Relaxed structures: GePtS2Se2

In a sheet of GePtS2Se2, one Se atom in 12 was replaced by Cl, Sb or I. All runs used one cell of 36 atoms, in which the atoms and the in-plane lattice relaxed.

A sheet of GePtS2Se2, relaxed in PBEsol:
36
Lattice="-6.1369 10.6176 0 -6.1369 -10.6176 0 0 0 15.8824" pbc="T T F"
Se -5.135 -8.848 6.52
Se -5.135 -5.309 6.52
Se -5.135 -1.77 6.52
Se -5.135 1.77 6.52
Se -5.135 5.309 6.52
Se -5.135 8.848 6.52
S -8.117 -7.078 6.646
S -8.117 -3.539 6.646
S -8.117 0 6.646
S -1.98 0 6.646
S -8.117 3.539 6.646
S -8.117 7.078 6.646
Pt -6.137 -7.078 7.941
Ge -3.068 -5.309 7.941
Pt -6.137 -3.539 7.941
Ge -9.205 -1.77 7.941
Ge -3.068 -1.77 7.941
Pt -6.137 0 7.941
Pt 0 0 7.941
Ge -9.205 1.77 7.941
Ge -3.068 1.77 7.941
Pt -6.137 3.539 7.941
Ge -3.068 5.309 7.941
Pt -6.137 7.078 7.941
S -4.157 -7.078 9.237
S -4.157 -3.539 9.237
S -10.294 0 9.237
S -4.157 0 9.237
S -4.157 3.539 9.237
S -4.157 7.078 9.237
Se -7.139 -8.848 9.362
Se -7.139 -5.309 9.362
Se -7.139 -1.77 9.362
Se -7.139 1.77 9.362
Se -7.139 5.309 9.362
Se -7.139 8.848 9.362

Cl substituting for Se in a sheet of GePtS2Se2, 1 in 12, relaxed in PBEsol:
36
Lattice="-6.1385 10.5794 0 -6.1385 -10.5794 0 0 0 15.8824" pbc="T T F"
Se -5.114 -5.289 6.497
Se -5.16 -1.759 6.514
Cl -11.221 1.763 6.493
Se -5.119 1.763 6.52
Se -5.16 5.285 6.514
Se -5.114 8.816 6.497
S -8.108 -7.04 6.638
S -8.123 -3.531 6.631
S -1.97 -0.012 6.638
S -8.123 7.057 6.631
S -8.137 0.047 6.675
S -8.137 3.479 6.675
Pt -6.152 -7.028 7.935
Ge -3.065 -5.282 7.931
Pt -6.144 -3.551 7.932
Ge -9.203 -1.771 7.931
Ge -3.097 -1.767 7.917
Pt -0.013 -0.025 7.935
Ge -3.057 1.763 7.938
Ge -3.097 5.293 7.917
Pt -6.144 7.077 7.932
Pt -6.139 0.017 7.956
Pt -6.139 3.51 7.956
Ge -9.125 1.763 8.073
S -4.172 -7.07 9.226
S -4.161 -3.536 9.231
S -10.311 0.017 9.226
S -4.156 -0.006 9.232
S -4.156 3.533 9.232
S -4.161 7.063 9.231
Se -7.154 -5.31 9.343
Se -1.016 -1.743 9.343
Se -7.146 -8.816 9.356
Se -7.155 -1.776 9.365
Se -7.155 5.302 9.365
Se -7.099 1.763 9.455

Sb substituting for Se in a sheet of GePtS2Se2, 1 in 12, spin-polarized, relaxed in PBEsol:
36
Lattice="-6.1785 10.5222 0 -6.1785 -10.5222 0 0 0 15.8824" pbc="T T F"
Sb -5.234 -8.769 6.229
Se -5.165 -5.304 6.501
Se -5.134 -1.788 6.533
Se -11.344 -1.711 6.501
Se -5.129 1.754 6.535
Se -5.134 5.296 6.533
S -8.09 -0.062 6.591
S -8.09 3.569 6.591
S -8.181 -7.017 6.703
S -8.172 -3.53 6.664
S -2.003 0.003 6.703
S -8.172 7.037 6.664
Ge -9.248 1.754 7.776
Pt -6.184 -3.544 7.948
Ge -9.257 -1.727 7.926
Pt -6.155 -0.021 7.938
Pt -6.155 3.528 7.938
Ge -9.257 5.234 7.926
Pt -6.184 7.052 7.948
Pt -6.189 -7.02 7.978
Ge -9.275 -5.238 7.997
Ge -3.096 -1.777 7.997
Pt -0.01 0.006 7.978
Ge -3.091 1.754 7.998
S -4.179 -7.033 9.198
S -4.206 -3.56 9.244
S -10.357 0.018 9.198
S -4.206 7.067 9.244
S -4.202 -0.008 9.278
Se -7.244 1.754 9.295
S -4.202 3.515 9.278
Se -7.184 -8.769 9.412
Se -7.185 -1.768 9.363
Se -7.185 5.276 9.363
Se -7.252 -5.196 9.458
Se -1.074 -1.819 9.458

I substituting for Se in a sheet of GePtS2Se2, 1 in 12, relaxed in PBEsol:
36
Lattice="-6.1554 10.6176 0 -6.1554 -10.6176 0 0 0 15.8824" pbc="T T F"
I -11.27 1.77 6.086
Se -5.129 -5.255 6.505
Se -5.137 1.77 6.545
Se -5.129 8.794 6.505
S -8.173 -7.035 6.635
Se -5.166 -1.769 6.554
S -2.018 -0.044 6.635
Se -5.166 5.309 6.554
S -8.141 -3.542 6.669
S -8.124 0.03 6.679
S -8.124 3.509 6.679
S -8.141 7.081 6.669
Pt -6.185 -7.03 7.89
Ge -9.227 -1.776 7.947
Pt -0.03 -0.048 7.89
Ge -3.073 1.77 7.945
Ge -9.227 5.315 7.947
Pt -6.161 -3.551 7.969
Ge -3.104 -1.777 7.959
Pt -6.146 0.015 7.981
Ge -9.129 1.77 8.042
Pt -6.146 3.524 7.981
Ge -3.104 5.316 7.959
Pt -6.161 7.09 7.969
S -4.204 -7.106 9.185
S -10.36 0.028 9.185
Se -7.143 -8.848 9.296
S -4.172 -3.553 9.262
S -4.159 0.002 9.259
S -4.159 3.538 9.259
S -4.172 7.092 9.262
Se -7.166 -5.333 9.369
Se -7.179 -1.768 9.391
Se -1.011 -1.746 9.369
Se -7.179 5.307 9.391
Se -7.125 1.77 9.461
